Zr6PdSn (P3)

Zr6PdSn was modelled from Ti6PdSn (Pm-3) by rearranging the Pd and Sn atoms into a pattern of space group P3, then replacing Ti by Zr.

Method
We optimised the atoms and lattice with plane-wave r2SCAN in our DFT code, keeping the symmetry. For comparison we relaxed it with the hybrid HSE06 (our DFT code), PBEsol (our DFT code) and the machine-learned potential PET-OMAD-S.

Computing times, on virtual CPUs of a shared AMD EPYC server
Method | k-points | One run
r2SCAN (our DFT code) | 5×5×4 | 2.8 min on 2 CPUs
r2SCAN (VASP) | 5×5×4 | not given
PBEsol (our DFT code) | 5×5×4 | 1.8 min on 2 CPUs
HSEsol (our DFT code) | 5×5×4 | 1.9 min on 16 CPUs
HSE06 (our DFT code) | 5×5×4 | 2.1 min on 16 CPUs
PET-OMAD-S | n/a | under 1 s on 1 CPU
One run is the wall time to compute the 24-atom cell from scratch, at fixed geometry with those k-points, plus any analysis of its bands, orbitals and charges, which differs between methods.

HSE06 tends to make a metal's bands too wide and its moments too large, so a GGA is often nearer to measurement. The density of states is a broadened average over interpolated bands, and can be 20% or more from the value at the Fermi level itself.

Structure
The crystal is trigonal, P3 (No. 143), with a = 7.853 Å, c = 9.592 Å. Its sites are Zr 3d (0.4194, 0.0899, 0.085), 3d (0.0748, 0.4153, 0.416), 3d (0.2540, 0.0063, 0.760), 3d (0.3326, 0.4084, 0.919), 3d (0.2506, 0.2474, 0.251), 3d (0.4256, 0.3331, 0.586); Pd 1a (0, 0, 0.004), 1c (2/3, 1/3, 0.334), 1c (2/3, 1/3, 0.837); Sn 1b (1/3, 2/3, 0.668), 1b (1/3, 2/3, 0.166), 1a (0, 0, 0.506).

Stability
At 0 K, PET-OMAD-S finds no imaginary vibration at the zone centre.

Properties
Method | Formation energy (eV/atom) | Volume per atom (Å³) | Bulk modulus (GPa) | Density of states within 0.4 eV of E_F (states/eV per atom)
r2SCAN | −0.386 | 21.35 | n/a | 0.91
HSE06 | −0.383 | 21.25 | n/a | 0.72
PBEsol | −0.413 | 20.60 | n/a | 0.95
PET-OMAD-S | −0.377 | 20.61 | 105 | n/a

It has no band gap in r2SCAN, and the states at the Fermi level are mainly Zr d. It has none in HSEsol or HSE06 either.